Relaxed structures: Ti2SiGe

Films of Ti2SiGe were cut with (010) or (100) faces. Each has the bulk's composition, and bare surfaces. Indices refer to the conventional cell of the ordered crystal (C2/m). The in-plane lattice was held at the bulk's, and all atoms relaxed.

The (010) surface of Ti2SiGe (C2/m), 9.1 Å film, relaxed in r2SCAN (VASP):
20
Lattice="7.5705 0.0407 0 -0.3641 4.3818 0 0 0 20.2821" pbc="T T F"
Ge 1.547 4.17 6.325
Si 5.332 4.19 6.362
Ti 4.004 1.867 6.508
Ti 7.024 2.131 6.508
Ge 1.729 1.979 7.995
Ti 3.483 4.14 8.325
Ti 7.181 4.24 8.325
Si 5.514 1.999 8.519
Ti -0.018 1.972 10.141
Ti 3.476 1.985 10.141
Ge 1.547 4.17 10.141
Si 5.332 4.19 10.141
Si 5.514 1.999 11.763
Ti 3.483 4.14 11.957
Ti 7.181 4.24 11.957
Ge 1.729 1.979 12.287
Ti 4.004 1.867 13.774
Ti 7.024 2.131 13.774
Si 5.332 4.19 13.92
Ge 1.547 4.17 13.957

The (010) surface of Ti2SiGe (C2/m), 9.1 Å film, relaxed in PBEsol (GPAW):
20
Lattice="7.5396 0.0075 0 -0.3817 4.3486 0 0 0 20.2821" pbc="T T F"
Ge 1.523 4.13 6.355
Si 5.292 4.134 6.41
Ti 3.948 1.806 6.526
Ti 7.019 2.112 6.526
Ge 1.713 1.955 8.04
Ti 3.461 4.076 8.355
Ti 7.123 4.191 8.355
Si 5.483 1.959 8.513
Ti 3.466 1.94 10.141
Ti -0.04 1.971 10.141
Ge 1.523 4.13 10.141
Si 5.292 4.134 10.141
Si 5.483 1.959 11.769
Ti 3.461 4.076 11.927
Ti 7.123 4.191 11.927
Ge 1.713 1.955 12.242
Ti 3.948 1.806 13.756
Ti 7.019 2.112 13.756
Ge 1.523 4.13 13.928
Si 5.292 4.134 13.872

The (100) surface of Ti2SiGe (C2/m), 8.7 Å film, relaxed in r2SCAN (VASP):
16
Lattice="7.5705 0 0 0 3.6673 0 0 0 19.5562" pbc="T T F"
Ge 2.406 0 6.387
Ti 0.479 1.834 6.496
Ti 4.334 1.834 6.49
Si 6.191 0 6.671
Ge 2.404 1.834 8.609
Si 6.188 1.834 8.604
Ti 0.474 0 8.658
Ti 4.332 0 8.652
Ge 2.39 0 10.947
Ti 0.462 1.834 10.904
Ti 4.32 1.834 10.898
Si 6.176 0 10.953
Si 6.173 1.834 12.885
Ti 0.46 0 13.066
Ti 4.314 0 13.06
Ge 2.387 1.834 13.169
